Crystal record: LaZnGa (Imma)

LaZnGa was built from LaZnAl (Imm2) by replacing Al by Ga, then relaxing it anew from a structure of space group Imma.

Structure relaxed by r2SCAN in a DFT program. Also run on that structure: the hybrid HISS+SOC. Relaxed separately: PBEsol and the machine-learned potential PET-OMat-S.

Computing times, on virtual CPUs of a shared AMD EPYC server
Method | k-points | One run
r2SCAN | 10×10×10 | 2.1 min on 1 CPU
PBEsol | 10×10×10 | 80 s on 1 CPU
HSE06 | 8×8×8 | 2 min on 8 CPUs
HISS+SOC | 8×8×8 | 4.9 min on 16 CPUs
PET-OMat-S | n/a | under 1 s on 1 CPU
One run is the wall time to compute the 6-atom cell from scratch, at fixed geometry with those k-points, plus any analysis of its bands, orbitals and charges, which differs between methods.

HISS+SOC tends to make a metal's bands too wide and its moments too large, so a GGA is often nearer to measurement. HISS is a doubly range-separated hybrid on PBE, with exact exchange only at middle range. The density of states is a broadened average over interpolated bands, and can be 20% or more from the value at the Fermi level itself.

The crystal is orthorhombic (Imma). Its primitive cell in fractional coordinates:
a, b, c = 5.643, 5.643, 5.643 Å; α, β, γ = 121.61°, 118.3°, 90.1°
Ga 0.5 0 0.5
Ga 0 0 0
Zn 0 0.5 0
Zn 0 0 0.5
La 0.3842 0.6342 0.75
La 0.6158 0.3658 0.25

Property | r2SCAN | PBEsol | HISS+SOC | PET-OMat-S
Formation energy (eV/atom) | −0.529 | −0.505 | n/a | −0.478
Volume per atom (Å³) | 21.17 | 20.41 | n/a | 21.62
Bulk modulus (GPa) | n/a | 72 | n/a | 58
Density of states at E_F (states/eV per atom) | 0.46 | 0.50 | 0.38 | n/a
Shear modulus (GPa) | n/a | 39 | n/a | 30
Debye temperature from elasticity (K) | n/a | 277 | n/a | 248

It has no band gap in r2SCAN, and the states at the Fermi level are mainly La d and Ga p. It has none in HSE06 or HISS+SOC either.

At 0 K, PET-OMat-S finds no imaginary vibration in a supercell of 48 atoms. In r2SCAN another structure, of space group C2/m, lies 84 meV/atom lower.